Zr3TiW2Si4 (Amm2)

Zr3TiW2Si4 was modelled from Ti2WSi2 (P4/mbm) by replacing 75% of the Ti by Zr in an ordered pattern.

Method
Our DFT code relaxed the cell in r2SCAN, with our DFT code's soft PAW datasets, plane waves to 500 eV, Gaussian smearing of 0.1 eV. A copy was also relaxed with the machine-learned potential PET-OMAD-S.

Computing times, on virtual CPUs of a shared AMD EPYC server
Method | k-points | One run
r2SCAN (our DFT code) | 5×5×9 | 72 s on 1 CPU
r2SCAN+rVV10 (VASP) | 5×5×9 | not given
PET-OMAD-S | n/a | under 1 s on 1 CPU
PBEsol+DMFT (w2dynamics) | 10×6×6 | not given
One run is the wall time to compute the 10-atom cell from scratch, at fixed geometry with those k-points, plus any analysis of its bands, orbitals and charges, which differs between methods. DMFT's k-points and times are for primitive cells, which can have fewer atoms, and one run covers its bands and all the iterations of its loop.

The density of states is a broadened average over interpolated bands, and can be 20% or more from the value at the Fermi level itself.

Structure
The crystal is orthorhombic (Amm2). Its primitive cell in extended XYZ format, in Å:
10
Lattice="6.6534 0.0467 0 0.0467 6.6534 0 0 0 3.7237" pbc="T T T"
Si 2.491 5.88 1.862
Si 4.124 0.905 1.862
Si 0.928 2.422 1.862
Si 5.844 4.206 1.862
Zr 1.213 4.486 0
Zr 5.517 2.184 0
Zr 4.509 5.541 0
Ti 2.182 1.168 0
W 6.651 0.053 1.862
W 3.344 3.353 1.862

Stability
At 0 K, PBEsol in our DFT code finds no imaginary vibration at the zone centre. Its r2SCAN energy of mixing from Ti2WSi2 and Zr2WSi2 in the P4/mbm structure is +20 meV/atom.

Properties
Property | r2SCAN | PET-OMAD-S
Formation energy (eV/atom) | −0.741 | −0.773
Volume per atom (Å³) | 16.48 | 16.11
Bulk modulus (GPa) | 182 | 166
Density of states within 0.4 eV of E_F (states/eV per atom) | 0.37 | n/a
Shear modulus (GPa) | 116 | 97
Debye temperature from elasticity (K) | 491 | 449

It has no band gap in r2SCAN, and the states at the Fermi level are mainly W d and Zr d. Dynamical mean-field theory (PBEsol+DMFT in w2dynamics; U = 3.7 eV and J = 0.57 eV on Ti d) describes the paramagnet at 600 K. Such results depend on U and J. The paramagnet is a Fermi liquid. It has a mass enhancement of 1.0 and no large unscreened d moment.